Relaxed structures: ZrAg

In ZrAg, every Ag atom was replaced by Cu or Cd. Each began in the structure of ZrAg, and the atoms and the lattice relaxed within its symmetry.

ZrCd (P4/nmm), relaxed in PBEsol (VASP):
{"group": "P4/nmm", "origin": 2, "cell": {"a": 3.104, "c": 8.769}, "sites": [["Cd", "2c", 0.25, 0.25, 0.3828], ["Zr", "2c", 0.25, 0.25, 0.8708]]}

ZrCd (P4/nmm), held on the lattice of ZrAg, relaxed in PBEsol (VASP):
{"group": "P4/nmm", "origin": 2, "cell": {"a": 3.445, "c": 6.529}, "sites": [["Cd", "2c", 0.25, 0.25, 0.3834], ["Zr", "2c", 0.25, 0.25, 0.8724]]}
